Relaxed structures: WMo

Films of WMo with (001) faces were cut to different thicknesses. Each has the bulk's composition, and bare surfaces. Indices refer to the conventional cell of the ordered crystal (Imma). On the cubic axes of the simpler crystal in which Mo and W aren't told apart, (001) is of the type {110}. The in-plane lattice was held at the bulk's, and all atoms relaxed.

WMo (Imma), relaxed in r2SCAN (VASP):
{"group": "Imma", "cell": {"a": 3.161, "b": 4.475, "c": 8.951}, "sites": [["Mo", "4e", 0, 0.25, 0.875], ["W", "4e", 0, 0.25, 0.3751]]}

The (001) surface of WMo (Imma), 4.4 Å film, relaxed in r2SCAN (VASP):
4
Lattice="4.4752 0 0 0 3.161 0 0 0 15.2242" pbc="T T F"
Mo 1.119 1.58 6.544
W 3.356 0 6.645
W 1.119 0 8.579
Mo 3.356 1.58 8.68

The (001) surface of WMo (Imma), 8.9 Å film, relaxed in r2SCAN (VASP):
8
Lattice="4.4752 0 0 0 3.161 0 0 0 19.6736" pbc="T T F"
Mo 1.119 1.58 6.528
W 3.356 0 6.589
W 1.119 0 8.701
Mo 3.356 1.58 8.714
Mo 3.356 0 10.959
W 1.119 1.58 10.972
Mo 1.119 0 13.146
W 3.356 1.58 13.084

The (001) surface of WMo (Imma), 13.3 Å film, relaxed in r2SCAN (VASP):
12
Lattice="4.4752 0 0 0 3.161 0 0 0 24.123" pbc="T T F"
Mo 1.119 1.58 6.518
W 3.356 0 6.587
W 1.119 0 8.684
Mo 3.356 1.58 8.7
Mo 3.356 0 10.94
W 1.119 1.58 10.94
Mo 1.119 0 13.183
W 3.356 1.58 13.183
W 3.356 0 15.439
Mo 1.119 1.58 15.423
W 1.119 0 17.536
Mo 3.356 1.58 17.605

The (001) surface of WMo (Imma), 17.8 Å film, relaxed in r2SCAN (VASP):
16
Lattice="4.4752 0 0 0 3.161 0 0 0 28.5725" pbc="T T F"
Mo 1.119 1.58 6.491
W 3.356 0 6.572
W 1.119 0 8.667
Mo 3.356 1.58 8.681
Mo 3.356 0 10.926
W 1.119 1.58 10.927
Mo 1.119 0 13.164
W 3.356 1.58 13.164
W 3.356 0 15.409
Mo 1.119 1.58 15.408
W 1.119 0 17.646
Mo 3.356 1.58 17.646
Mo 3.356 0 19.891
W 1.119 1.58 19.905
W 3.356 1.58 22.001
Mo 1.119 0 22.082
